Relaxed structures: Co2Zr3Si4

The amount of Hf in Co2Zr3Si4 was varied, by putting it in place of one Zr atom (8-fold site) in cells of 27 and 18 atoms. In each cell the atoms and the lattice relaxed.

Co2Zr3Si4 (C2/m), relaxed in r2SCAN+rVV10:
{"group": "C2/m", "cell": {"a": 9.927, "b": 3.861, "c": 7.492, "beta": 108.24}, "sites": [["Co", "4i", 0.1907, 0.5, 0.3665], ["Si", "4i", 0.0893, 0, 0.4037], ["Si", "4i", 0.2156, 0.5, 0.0765], ["Zr", "2a", 0, 0, 0], ["Zr", "4i", 0.1231, 0.5, 0.6942]]}

Hf substituting for Zr (8-fold site) in Co2Zr3Si4 (C2/m), 11.1% Hf, relaxed in r2SCAN:
{"group": "C2/m", "cell": {"a": 9.94, "b": 11.599, "c": 7.495, "beta": 108.18}, "sites": [["Co", "4i", 0.1913, 0.5, 0.3668], ["Co", "8j", 0.1907, 0.1665, 0.3658], ["Hf", "2a", 0, 0, 0], ["Si", "4i", 0.089, 0, 0.4026], ["Si", "4i", 0.2158, 0.5, 0.0765], ["Si", "8j", 0.0896, 0.3333, 0.404], ["Si", "8j", 0.2149, 0.1661, 0.076], ["Zr", "4g", 0, 0.3332, 0], ["Zr", "4i", 0.1229, 0.5, 0.6943], ["Zr", "8j", 0.123, 0.1667, 0.6944]]}

Hf substituting for Zr (8-fold site) in Co2Zr3Si4 (C2/m), 11.1% Hf, relaxed in PBEsol:
{"group": "C2/m", "cell": {"a": 9.873, "b": 11.562, "c": 7.462, "beta": 108.39}, "sites": [["Co", "4i", 0.1905, 0.5, 0.3665], ["Co", "8j", 0.19, 0.1665, 0.3655], ["Hf", "2a", 0, 0, 0], ["Si", "4i", 0.0884, 0, 0.4023], ["Si", "4i", 0.2153, 0.5, 0.0768], ["Si", "8j", 0.0889, 0.3333, 0.4035], ["Si", "8j", 0.2148, 0.1662, 0.0764], ["Zr", "4g", 0, 0.3332, 0], ["Zr", "4i", 0.1229, 0.5, 0.6944], ["Zr", "8j", 0.1231, 0.1667, 0.6946]]}

Hf substituting for Zr (8-fold site) in Co2Zr3Si4 (C2/m), 11.1% Hf, relaxed in r2SCAN+rVV10:
{"group": "C2/m", "cell": {"a": 9.913, "b": 11.58, "c": 7.481, "beta": 108.2}, "sites": [["Co", "4i", 0.1912, 0.5, 0.3668], ["Co", "8j", 0.1906, 0.1665, 0.3658], ["Hf", "2a", 0, 0, 0], ["Si", "4i", 0.0888, 0, 0.4024], ["Si", "4i", 0.2158, 0.5, 0.0765], ["Si", "8j", 0.0894, 0.3333, 0.4038], ["Si", "8j", 0.2148, 0.1662, 0.076], ["Zr", "4g", 0, 0.3333, 0], ["Zr", "4i", 0.123, 0.5, 0.6943], ["Zr", "8j", 0.123, 0.1667, 0.6944]]}

Hf substituting for Zr (8-fold site) in Co2Zr3Si4 (C2/m), 11.1% Hf, relaxed in HSE06:
{"group": "C2/m", "cell": {"a": 9.935, "b": 11.536, "c": 7.452, "beta": 108.22}, "sites": [["Co", "4i", 0.1924, 0.5, 0.3685], ["Co", "8j", 0.1921, 0.1665, 0.3677], ["Hf", "2a", 0, 0, 0], ["Si", "4i", 0.0889, 0, 0.4018], ["Si", "4i", 0.2146, 0.5, 0.0771], ["Si", "8j", 0.0893, 0.3332, 0.4028], ["Si", "8j", 0.2147, 0.1663, 0.0769], ["Zr", "4g", 0, 0.333, 0], ["Zr", "4i", 0.1224, 0.5, 0.6938], ["Zr", "8j", 0.1228, 0.1665, 0.694]]}

Hf substituting for Zr (8-fold site) in Co2Zr3Si4 (C2/m), 16.7% Hf, relaxed in r2SCAN:
18
Lattice="-4.969 1.9316 -0.0119 4.9699 5.7971 0.0127 -2.6125 -1.9332 -7.1232" pbc="T T T"
Si -5.623 1.925 -6.587
Si -0.656 3.87 -6.577
Zr -4.551 -0.003 -4.952
Zr 0.415 1.934 -4.942
Co -1.575 -0.002 -4.512
Co -1.578 3.864 -4.516
Si -2.673 1.932 -4.249
Si 2.295 3.864 -4.247
Si -4.907 1.931 -2.875
Si 0.062 3.864 -2.873
Co -1.033 1.932 -2.607
Co -1.036 5.797 -2.61
Zr -3.026 3.862 -2.181
Zr 1.939 5.799 -2.171
Si -1.956 1.925 -0.546
Si 3.012 3.871 -0.535
Hf 0 0 0
Zr 0 3.864 0

Hf substituting for Zr (8-fold site) in Co2Zr3Si4 (C2/m), 16.7% Hf, relaxed in PBEsol:
18
Lattice="-4.9355 1.9255 -0.0018 4.9363 5.7786 0.0027 -2.5804 -1.9271 -7.079" pbc="T T T"
Si -5.574 1.92 -6.537
Si -0.641 3.857 -6.536
Zr -4.51 -0.003 -4.916
Zr 0.422 1.928 -4.917
Co -1.563 -0.002 -4.487
Co -1.566 3.851 -4.49
Si -2.653 1.925 -4.224
Si 2.282 3.851 -4.23
Si 0.073 3.852 -2.854
Si -4.862 1.926 -2.849
Co -1.014 1.926 -2.588
Co -1.016 5.779 -2.591
Zr -3.002 3.849 -2.162
Zr 1.931 5.78 -2.162
Si -1.939 1.92 -0.542
Si 2.995 3.857 -0.541
Hf 0 0 0
Zr 0 3.852 0

Hf substituting for Zr (8-fold site) in Co2Zr3Si4 (C2/m), 16.7% Hf, relaxed in r2SCAN+rVV10:
18
Lattice="-4.9558 1.9283 -0.0103 4.9567 5.7872 0.0111 -2.6032 -1.9298 -7.1079" pbc="T T T"
Si -5.607 1.921 -6.572
Si -0.652 3.864 -6.563
Zr -4.538 -0.003 -4.94
Zr 0.414 1.93 -4.932
Co -1.571 -0.002 -4.502
Co -1.574 3.857 -4.506
Si -2.667 1.928 -4.241
Si 2.289 3.857 -4.241
Si -4.891 1.928 -2.866
Si 0.064 3.857 -2.866
Co -1.028 1.928 -2.601
Co -1.031 5.788 -2.605
Zr -3.017 3.855 -2.176
Zr 1.936 5.789 -2.167
Si -1.95 1.922 -0.544
Si 3.005 3.864 -0.535
Hf 0 0 0
Zr 0 3.858 0

Hf substituting for Zr (8-fold site) in Co2Zr3Si4 (C2/m), 16.7% Hf, relaxed in HSE06:
18
Lattice="-4.9759 1.9194 -0.0149 4.9769 5.7609 0.0148 -2.6201 -1.9204 -7.0857" pbc="T T T"
Si -5.643 1.916 -6.546
Si -0.67 3.845 -6.534
Zr -4.556 -0.004 -4.926
Zr 0.416 1.922 -4.914
Co -1.571 -0.001 -4.471
Co -1.574 3.841 -4.473
Si -2.68 1.92 -4.238
Si 2.296 3.841 -4.229
Si -4.915 1.919 -2.857
Si 0.061 3.84 -2.847
Co -1.046 1.919 -2.613
Co -1.048 5.761 -2.615
Zr -3.036 3.838 -2.172
Zr 1.937 5.763 -2.16
Si -1.949 1.915 -0.552
Si 3.023 3.844 -0.539
Hf 0 0 0
Zr 0.001 3.84 0
